Relaxed structures: PdTe2

Films of PdTe2 with (001) faces were cut to different thicknesses. Each has the bulk's composition, and bare surfaces. The in-plane lattice was held at the bulk's, and all atoms relaxed.

The (001) surface of PdTe2 (Pa-3), 6.6 Å film, relaxed in PBE (VASP):
12
Lattice="6.6869 0 0 0 6.6869 0 0 0 18.0741" pbc="T T F"
Te 5.772 0.906 6.45
Te 4.259 4.25 6.45
Pd 6.623 3.296 7.421
Pd 3.407 6.639 7.421
Te 2.531 2.485 7.89
Te 0.812 5.828 7.89
Te 5.875 2.485 10.184
Te 4.156 5.828 10.184
Pd 3.28 3.296 10.653
Pd 0.064 6.639 10.653
Te 2.428 0.906 11.624
Te 0.915 4.25 11.624

The (001) surface of PdTe2 (Pa-3), 10.0 Å film, relaxed in PBE (VASP):
18
Lattice="6.6869 0 0 0 6.6869 0 0 0 21.3938" pbc="T T F"
Te 5.83 0.95 6.434
Te 4.2 4.293 6.434
Pd 3.426 0.027 7.374
Pd 6.604 3.371 7.374
Te 2.512 2.539 7.943
Te 0.831 5.883 7.943
Te 5.837 2.489 9.915
Te 4.193 5.832 9.915
Pd 0 0 10.697
Pd 3.343 3.343 10.697
Te 2.494 0.855 11.478
Te 0.85 4.198 11.478
Te 5.856 0.804 13.451
Te 4.175 4.148 13.451
Pd 0.083 3.316 14.02
Pd 3.261 6.66 14.02
Te 2.487 2.394 14.96
Te 0.857 5.737 14.96

The (001) surface of PdTe2 (Pa-3), 13.3 Å film, relaxed in PBE (VASP):
24
Lattice="6.6869 0 0 0 6.6869 0 0 0 24.7135" pbc="T T F"
Te 5.782 0.952 6.412
Te 4.249 4.295 6.412
Pd 3.411 0.016 7.373
Pd 6.62 3.359 7.373
Te 2.522 2.539 7.923
Te 0.822 5.883 7.923
Te 5.86 2.441 9.901
Te 4.171 5.785 9.901
Pd 3.33 3.27 10.609
Pd 0.014 6.614 10.609
Te 2.477 0.812 11.526
Te 0.866 4.156 11.526
Te 5.821 0.812 13.187
Te 4.21 4.156 13.187
Pd 6.673 3.27 14.104
Pd 3.357 6.614 14.104
Te 2.516 2.441 14.812
Te 0.827 5.785 14.812
Te 5.865 2.539 16.791
Te 4.165 5.883 16.791
Pd 0.067 0.016 17.34
Pd 3.276 3.359 17.34
Te 2.438 0.952 18.301
Te 0.905 4.295 18.301
